Relaxed structures: InAsO4

One point defect at a time was put into InAsO4: O vacancy; In vacancy. The perfect cell has 36 atoms. Its lattice was held, and the atoms relaxed.

InAsO4 (I41/amd), relaxed in r2SCAN (VASP):
{"group": "I4_1/amd", "origin": 2, "cell": {"a": 6.847, "c": 6.227}, "sites": [["As", "4b", 0, 0.25, 0.375], ["In", "4a", 0, 0.25, 0.875], ["O", "16h", 0, 0.0656, 0.1928]]}

InAsO4 (I41/amd), relaxed in PBEsol (VASP):
{"group": "I4_1/amd", "origin": 2, "cell": {"a": 6.873, "c": 6.225}, "sites": [["As", "4a", 0, 0.25, 0.875], ["In", "4b", 0, 0.25, 0.375], ["O", "16h", 0, 0.0658, 0.6897]]}

A neutral O vacancy in InAsO4 (I41/amd), 36-atom cell, relaxed in r2SCAN (VASP):
35
Lattice="0 6.847 0 6.847 0 0 -3.4235 3.4235 -9.3412" pbc="T T T"
As 0 6.501 -9.32
O -1.246 3.417 -8.974
O 1.246 3.417 -8.974
O -1.26 6.93 -8.154
O 1.26 6.93 -8.154
As 0 3.445 -7.803
In 3.424 6.906 -7.769
O 3.424 9.082 -7.409
O 3.424 4.758 -7.345
O 0 4.73 -6.706
O 0 9.076 -6.626
In 0 6.912 -6.277
As 3.424 3.475 -6.249
O 2.161 7.004 -5.716
O 4.686 7.004 -5.716
O 2.167 3.429 -5.104
O 4.68 3.429 -5.104
In 0 3.418 -4.675
As 3.424 6.987 -4.595
O 0 5.567 -4.285
O 0 8.104 -4.239
O 3.424 5.628 -3.562
O 3.424 1.304 -3.319
In 3.424 3.483 -3.182
As 0 6.818 -3.139
O 1.266 3.376 -2.697
O 5.581 3.376 -2.697
O 1.265 6.806 -1.999
O 5.582 6.806 -1.999
As 0 3.404 -1.563
In 3.424 6.533 -1.535
O 3.424 4.414 -1.187
O 0 2.14 -0.433
O 0 4.678 -0.447
In 0 6.841 -0.035

A neutral O vacancy in InAsO4 (I41/amd), 36-atom cell, relaxed in PBEsol (VASP):
35
Lattice="0 6.8733 0 6.8733 0 0 -3.4367 3.4367 -9.3368" pbc="T T T"
As 0 6.51 -9.307
O -1.25 3.441 -8.991
O 1.25 3.441 -8.991
O -1.265 6.953 -8.13
O 1.265 6.953 -8.13
As 0 3.465 -7.801
In 3.437 6.934 -7.759
O 3.437 4.776 -7.363
O 3.437 9.119 -7.429
O 0 4.751 -6.684
O 0 9.112 -6.611
As 3.437 3.488 -6.25
In 0 6.942 -6.268
O 2.171 7.042 -5.728
O 4.703 7.042 -5.728
O 2.176 3.438 -5.087
O 4.698 3.438 -5.087
In 0 3.433 -4.674
As 3.437 7.022 -4.588
O 0 5.591 -4.308
O 0 8.134 -4.257
O 3.437 5.647 -3.55
O 3.437 1.307 -3.283
In 3.437 3.492 -3.184
As 0 6.842 -3.14
O 1.269 3.389 -2.717
O 5.604 3.389 -2.717
O 1.27 6.829 -1.983
O 5.604 6.829 -1.983
As 0 3.418 -1.563
In 3.437 6.542 -1.535
O 3.437 4.416 -1.2
O 0 2.151 -0.416
O 0 4.696 -0.428
In 0 6.871 -0.04

A neutral In vacancy in InAsO4 (I41/amd), 36-atom cell, spin-polarized, relaxed in r2SCAN (VASP):
35
Lattice="0 6.847 0 6.847 0 0 -3.4235 3.4235 -9.3412" pbc="T T T"
In 3.432 10.031 -9.259
O -2.011 6.932 -9.185
O 1.247 3.437 -8.927
O -1.274 3.454 -8.813
O 0.613 6.831 -8.15
As 0.034 3.42 -7.725
O 3.403 9.234 -7.301
O 3.398 5.046 -7.005
O 0.002 4.669 -6.564
O 0.099 9.015 -6.578
As 3.448 3.577 -6.119
In 0.148 6.824 -6.101
O 2.289 6.538 -5.758
O -1.897 7.108 -5.708
O 4.735 3.396 -5.001
O 2.198 3.502 -4.969
As 3.634 6.833 -4.738
In 0.059 3.396 -4.616
O 0.339 8.081 -4.192
O -0.031 5.544 -4.103
O 3.324 8.076 -3.608
O 3.729 5.596 -3.547
In 3.458 3.394 -3.135
As 0.106 6.853 -3.046
O 1.289 3.384 -2.596
O 5.674 3.205 -2.549
O 5.631 7.212 -2.019
O 1.297 6.681 -1.849
In 3.473 6.834 -1.595
As 0.233 3.391 -1.268
O 3.438 4.682 -1.25
O 3.394 2.123 -1.229
O 6.242 4.785 -0.849
O 6.58 1.896 -0.497
As 3.116 3.415 -0.171

A neutral In vacancy in InAsO4 (I41/amd), 36-atom cell, spin-polarized, relaxed in PBEsol (VASP):
35
Lattice="0 6.8733 0 6.8733 0 0 -3.4367 3.4367 -9.3368" pbc="T T T"
In 3.443 10.112 -9.298
O -2.077 6.969 -9.18
O 1.25 3.489 -8.935
O -1.274 3.447 -8.828
O 0.576 6.837 -8.136
As 0.036 3.425 -7.716
O 3.369 9.345 -7.336
O 3.491 5.174 -6.899
O 0.122 9.04 -6.553
O 0.001 4.676 -6.54
As 3.458 3.632 -6.109
In 0.123 6.839 -6.096
O 2.281 6.591 -5.764
O -1.933 7.218 -5.732
O 4.766 3.359 -5.02
O 2.221 3.52 -4.93
As 3.639 6.854 -4.726
In 0.069 3.394 -4.572
O -0.053 5.569 -4.172
O 0.37 8.088 -4.2
O 3.772 5.597 -3.553
O 3.327 8.086 -3.566
In 3.565 3.392 -3.117
As 0.104 6.844 -3.055
O 5.74 3.202 -2.656
O 1.333 3.48 -2.6
O 5.651 7.104 -1.988
O 1.307 6.637 -1.854
In 3.473 6.861 -1.57
As 0.126 3.389 -1.378
O 3.403 2.138 -1.24
O 3.491 4.706 -1.241
O 6.239 4.769 -0.696
O 6.663 1.905 -0.514
As 3.067 3.432 -0.17
